Relaxed structures: Pd3Pt3NiSn

In Pd3Pt3NiSn, every Pd atom was replaced by Co, Cu, Ag or Au. Each began in the structure of Pd3Pt3NiSn, and the atoms and the lattice relaxed within its symmetry.

Co3Pt3NiSn (Amm2), spin-polarized, relaxed in PBEsol (VASP):
{"group": "Amm2", "cell": {"a": 3.646, "b": 7.613, "c": 7.747}, "sites": [["Co", "2b", 0.5, 0, 0.7664], ["Co", "4d", 0, 0.2315, 0.7513], ["Ni", "2a", 0, 0, 0.9846], ["Pt", "2b", 0.5, 0, 0.2443], ["Pt", "4e", 0.5, 0.2384, 0.9998], ["Sn", "2a", 0, 0, 0.5024]]}

Cu3Pt3NiSn (Amm2), relaxed in PBEsol (VASP):
{"group": "Amm2", "cell": {"a": 3.634, "b": 7.767, "c": 7.799}, "sites": [["Cu", "2b", 0.5, 0, 0.7653], ["Cu", "4d", 0, 0.2408, 0.7493], ["Ni", "2a", 0, 0, 0.9956], ["Pt", "2b", 0.5, 0, 0.2412], ["Pt", "4e", 0.5, 0.2424, 0.9998], ["Sn", "2a", 0, 0, 0.4995]]}

Ag3Pt3NiSn (Amm2), relaxed in PBEsol (VASP):
{"group": "Amm2", "cell": {"a": 3.822, "b": 7.93, "c": 8.246}, "sites": [["Ag", "2b", 0.5, 0, 0.7674], ["Ag", "4d", 0, 0.2429, 0.7478], ["Ni", "2a", 0, 0, 0.0121], ["Pt", "2b", 0.5, 0, 0.2372], ["Pt", "4e", 0.5, 0.2476, 0.0024], ["Sn", "2a", 0, 0, 0.4829]]}

Pt3Au3NiSn (Amm2), spin-polarized, relaxed in PBEsol (VASP):
{"group": "Amm2", "cell": {"a": 3.883, "b": 7.99, "c": 8.165}, "sites": [["Au", "2b", 0.5, 0, 0.7731], ["Au", "4d", 0, 0.2468, 0.7466], ["Ni", "2a", 0, 0, 0.0086], ["Pt", "2b", 0.5, 0, 0.2354], ["Pt", "4e", 0.5, 0.2464, 0.5019], ["Sn", "2a", 0, 0, 0.4859]]}

Pt3Au3NiSn (Amm2), held on the lattice of Pd3Pt3NiSn, spin-polarized, relaxed in r2SCAN (VASP):
{"group": "Amm2", "cell": {"a": 3.91, "b": 7.865, "c": 7.879}, "sites": [["Au", "2b", 0.5, 0, 0.7711], ["Au", "4d", 0, 0.2465, 0.7474], ["Ni", "2a", 0, 0, 0.0071], ["Pt", "2b", 0.5, 0, 0.2357], ["Pt", "4e", 0.5, 0.2446, 0.5018], ["Sn", "2a", 0, 0, 0.4876]]}

Pt3Au3NiSn (Amm2), held on the lattice of Pd3Pt3NiSn, spin-polarized, relaxed in PBEsol (VASP):
{"group": "Amm2", "cell": {"a": 3.877, "b": 7.813, "c": 7.825}, "sites": [["Au", "2b", 0.5, 0, 0.7703], ["Au", "4d", 0, 0.2469, 0.7477], ["Ni", "2a", 0, 0, 0.0065], ["Pt", "2b", 0.5, 0, 0.2356], ["Pt", "4e", 0.5, 0.2455, 0.5017], ["Sn", "2a", 0, 0, 0.4888]]}
